Relaxed structures: TiCu2Al

Biaxial strain was applied to TiCu2Al in the (001) plane. Positive strain is tensile. The atoms and the rest of the lattice relaxed, so that the only stress is the imposed one.

TiCu2Al (Fm-3m), relaxed in optB88-vdW (VASP):
{"group": "Fm-3m", "cell": {"a": 6.022}, "sites": [["Al", "4b", 0, 0, 0.5], ["Cu", "8c", 0.25, 0.25, 0.25], ["Ti", "4a", 0, 0, 0]]}

TiCu2Al (Fm-3m), relaxed in MS0 (VASP):
{"group": "Fm-3m", "cell": {"a": 5.967}, "sites": [["Al", "4b", 0, 0, 0.5], ["Cu", "8c", 0.25, 0.25, 0.25], ["Ti", "4a", 0, 0, 0]]}

TiCu2Al (Fm-3m), -1.6% biaxial strain in the (001) plane, relaxed in r2SCAN (our DFT code):
{"group": "I4/mmm", "cell": {"a": 4.161, "c": 6.12}, "sites": [["Al", "2b", 0, 0, 0.5], ["Cu", "4d", 0, 0.5, 0.25], ["Ti", "2a", 0, 0, 0]]}

TiCu2Al (Fm-3m), -1.6% biaxial strain in the (001) plane, relaxed in PBEsol (our DFT code):
{"group": "I4/mmm", "cell": {"a": 4.145, "c": 6.1}, "sites": [["Al", "2b", 0, 0, 0.5], ["Cu", "4d", 0, 0.5, 0.25], ["Ti", "2a", 0, 0, 0]]}

TiCu2Al (Fm-3m), -1.6% biaxial strain in the (001) plane, relaxed in MS0 (VASP):
{"group": "I4/mmm", "cell": {"a": 4.15, "c": 6.093}, "sites": [["Al", "2b", 0, 0, 0.5], ["Cu", "4d", 0, 0.5, 0.25], ["Ti", "2a", 0, 0, 0]]}

TiCu2Al (Fm-3m), -1.6% biaxial strain in the (001) plane, relaxed in HSE06 (our DFT code):
{"group": "I4/mmm", "cell": {"a": 4.179, "c": 6.148}, "sites": [["Al", "2b", 0, 0, 0.5], ["Cu", "4d", 0, 0.5, 0.25], ["Ti", "2a", 0, 0, 0]]}

TiCu2Al (Fm-3m), -1.6% biaxial strain in the (001) plane, relaxed in HISS (our DFT code):
{"group": "I4/mmm", "cell": {"a": 4.166, "c": 6.124}, "sites": [["Al", "2b", 0, 0, 0.5], ["Cu", "4d", 0, 0.5, 0.25], ["Ti", "2a", 0, 0, 0]]}

TiCu2Al (Fm-3m), -1.6% biaxial strain in the (001) plane, relaxed in LDA (CP2K):
{"group": "I4/mmm", "cell": {"a": 4.104, "c": 6.04}, "sites": [["Al", "2b", 0, 0, 0.5], ["Cu", "4d", 0, 0.5, 0.25], ["Ti", "2a", 0, 0, 0]]}

TiCu2Al (Fm-3m), -0.8% biaxial strain in the (001) plane, relaxed in r2SCAN (our DFT code):
{"group": "I4/mmm", "cell": {"a": 4.195, "c": 6.053}, "sites": [["Al", "2b", 0, 0, 0.5], ["Cu", "4d", 0, 0.5, 0.25], ["Ti", "2a", 0, 0, 0]]}

TiCu2Al (Fm-3m), -0.8% biaxial strain in the (001) plane, relaxed in PBEsol (our DFT code):
{"group": "I4/mmm", "cell": {"a": 4.179, "c": 6.03}, "sites": [["Al", "2b", 0, 0, 0.5], ["Cu", "4d", 0, 0.5, 0.25], ["Ti", "2a", 0, 0, 0]]}

TiCu2Al (Fm-3m), -0.8% biaxial strain in the (001) plane, relaxed in MS0 (VASP):
{"group": "I4/mmm", "cell": {"a": 4.184, "c": 6.038}, "sites": [["Al", "2b", 0, 0, 0.5], ["Cu", "4d", 0, 0.5, 0.25], ["Ti", "2a", 0, 0, 0]]}

TiCu2Al (Fm-3m), -0.8% biaxial strain in the (001) plane, relaxed in HSE06 (our DFT code):
{"group": "I4/mmm", "cell": {"a": 4.213, "c": 6.078}, "sites": [["Al", "2b", 0, 0, 0.5], ["Cu", "4d", 0, 0.5, 0.25], ["Ti", "2a", 0, 0, 0]]}

TiCu2Al (Fm-3m), -0.8% biaxial strain in the (001) plane, relaxed in HISS (our DFT code):
{"group": "I4/mmm", "cell": {"a": 4.2, "c": 6.054}, "sites": [["Al", "2b", 0, 0, 0.5], ["Cu", "4d", 0, 0.5, 0.25], ["Ti", "2a", 0, 0, 0]]}

TiCu2Al (Fm-3m), -0.8% biaxial strain in the (001) plane, relaxed in LDA (CP2K):
{"group": "I4/mmm", "cell": {"a": 4.137, "c": 5.97}, "sites": [["Al", "2b", 0, 0, 0.5], ["Cu", "4d", 0, 0.5, 0.25], ["Ti", "2a", 0, 0, 0]]}

TiCu2Al (Fm-3m), +0.8% biaxial strain in the (001) plane, relaxed in r2SCAN (our DFT code):
{"group": "I4/mmm", "cell": {"a": 4.263, "c": 5.914}, "sites": [["Al", "2b", 0, 0, 0.5], ["Cu", "4d", 0, 0.5, 0.25], ["Ti", "2a", 0, 0, 0]]}

TiCu2Al (Fm-3m), +0.8% biaxial strain in the (001) plane, relaxed in PBEsol (our DFT code):
{"group": "I4/mmm", "cell": {"a": 4.246, "c": 5.89}, "sites": [["Al", "2b", 0, 0, 0.5], ["Cu", "4d", 0, 0.5, 0.25], ["Ti", "2a", 0, 0, 0]]}

TiCu2Al (Fm-3m), +0.8% biaxial strain in the (001) plane, relaxed in MS0 (VASP):
{"group": "I4/mmm", "cell": {"a": 4.251, "c": 5.902}, "sites": [["Al", "2b", 0, 0, 0.5], ["Cu", "4d", 0, 0.5, 0.25], ["Ti", "2a", 0, 0, 0]]}

TiCu2Al (Fm-3m), +0.8% biaxial strain in the (001) plane, relaxed in HSE06 (our DFT code):
{"group": "I4/mmm", "cell": {"a": 4.281, "c": 5.928}, "sites": [["Al", "2b", 0, 0, 0.5], ["Cu", "4d", 0, 0.5, 0.25], ["Ti", "2a", 0, 0, 0]]}

TiCu2Al (Fm-3m), +0.8% biaxial strain in the (001) plane, relaxed in HISS (our DFT code):
{"group": "I4/mmm", "cell": {"a": 4.267, "c": 5.914}, "sites": [["Al", "2b", 0, 0, 0.5], ["Cu", "4d", 0, 0.5, 0.25], ["Ti", "2a", 0, 0, 0]]}

TiCu2Al (Fm-3m), +0.8% biaxial strain in the (001) plane, relaxed in LDA (CP2K):
{"group": "I4/mmm", "cell": {"a": 4.204, "c": 5.832}, "sites": [["Al", "2b", 0, 0, 0.5], ["Cu", "4d", 0, 0.5, 0.25], ["Ti", "2a", 0, 0, 0]]}

TiCu2Al (Fm-3m), +1.6% biaxial strain in the (001) plane, relaxed in r2SCAN (our DFT code):
{"group": "I4/mmm", "cell": {"a": 4.296, "c": 5.858}, "sites": [["Al", "2b", 0, 0, 0.5], ["Cu", "4d", 0, 0.5, 0.25], ["Ti", "2a", 0, 0, 0]]}

TiCu2Al (Fm-3m), +1.6% biaxial strain in the (001) plane, relaxed in PBEsol (our DFT code):
{"group": "I4/mmm", "cell": {"a": 4.28, "c": 5.832}, "sites": [["Al", "2b", 0, 0, 0.5], ["Cu", "4d", 0, 0.5, 0.25], ["Ti", "2a", 0, 0, 0]]}

TiCu2Al (Fm-3m), +1.6% biaxial strain in the (001) plane, relaxed in optB88-vdW (VASP):
{"group": "I4/mmm", "cell": {"a": 4.326, "c": 5.893}, "sites": [["Al", "2b", 0, 0, 0.5], ["Cu", "4d", 0, 0.5, 0.25], ["Ti", "2a", 0, 0, 0]]}

TiCu2Al (Fm-3m), +1.6% biaxial strain in the (001) plane, relaxed in MS0 (VASP):
{"group": "I4/mmm", "cell": {"a": 4.285, "c": 5.844}, "sites": [["Al", "2b", 0, 0, 0.5], ["Cu", "4d", 0, 0.5, 0.25], ["Ti", "2a", 0, 0, 0]]}

TiCu2Al (Fm-3m), +1.6% biaxial strain in the (001) plane, relaxed in HSE06 (our DFT code):
{"group": "I4/mmm", "cell": {"a": 4.315, "c": 5.865}, "sites": [["Al", "2b", 0, 0, 0.5], ["Cu", "4d", 0, 0.5, 0.25], ["Ti", "2a", 0, 0, 0]]}

TiCu2Al (Fm-3m), +1.6% biaxial strain in the (001) plane, relaxed in HISS (our DFT code):
{"group": "I4/mmm", "cell": {"a": 4.301, "c": 5.849}, "sites": [["Al", "2b", 0, 0, 0.5], ["Cu", "4d", 0, 0.5, 0.25], ["Ti", "2a", 0, 0, 0]]}

TiCu2Al (Fm-3m), +1.6% biaxial strain in the (001) plane, relaxed in LDA (CP2K):
{"group": "I4/mmm", "cell": {"a": 4.237, "c": 5.774}, "sites": [["Al", "2b", 0, 0, 0.5], ["Cu", "4d", 0, 0.5, 0.25], ["Ti", "2a", 0, 0, 0]]}

TiCu2Al (Fm-3m), +1.6% biaxial strain in the (001) plane, other dimensions held, relaxed in r2SCAN (our DFT code):
{"group": "I4/mmm", "cell": {"a": 4.296, "c": 5.98}, "sites": [["Al", "2b", 0, 0, 0.5], ["Cu", "4d", 0, 0.5, 0.25], ["Ti", "2a", 0, 0, 0]]}

TiCu2Al (Fm-3m), +1.6% biaxial strain in the (001) plane, other dimensions held, relaxed in PBEsol (our DFT code):
{"group": "I4/mmm", "cell": {"a": 4.28, "c": 5.957}, "sites": [["Al", "2b", 0, 0, 0.5], ["Cu", "4d", 0, 0.5, 0.25], ["Ti", "2a", 0, 0, 0]]}

TiCu2Al (Fm-3m), +1.6% biaxial strain in the (001) plane, other dimensions held, relaxed in MS0 (VASP):
{"group": "I4/mmm", "cell": {"a": 4.285, "c": 5.965}, "sites": [["Al", "2b", 0, 0, 0.5], ["Cu", "4d", 0, 0.5, 0.25], ["Ti", "2a", 0, 0, 0]]}

TiCu2Al (Fm-3m), +1.6% biaxial strain in the (001) plane, other dimensions held, relaxed in HSE06 (our DFT code):
{"group": "I4/mmm", "cell": {"a": 4.315, "c": 6.006}, "sites": [["Al", "2b", 0, 0, 0.5], ["Cu", "4d", 0, 0.5, 0.25], ["Ti", "2a", 0, 0, 0]]}

TiCu2Al (Fm-3m), +1.6% biaxial strain in the (001) plane, other dimensions held, relaxed in HISS (our DFT code):
{"group": "I4/mmm", "cell": {"a": 4.301, "c": 5.987}, "sites": [["Al", "2b", 0, 0, 0.5], ["Cu", "4d", 0, 0.5, 0.25], ["Ti", "2a", 0, 0, 0]]}

TiCu2Al (Fm-3m), +1.6% biaxial strain in the (001) plane, other dimensions held, relaxed in LDA (CP2K):
{"group": "I4/mmm", "cell": {"a": 4.237, "c": 5.898}, "sites": [["Al", "2b", 0, 0, 0.5], ["Cu", "4d", 0, 0.5, 0.25], ["Ti", "2a", 0, 0, 0]]}
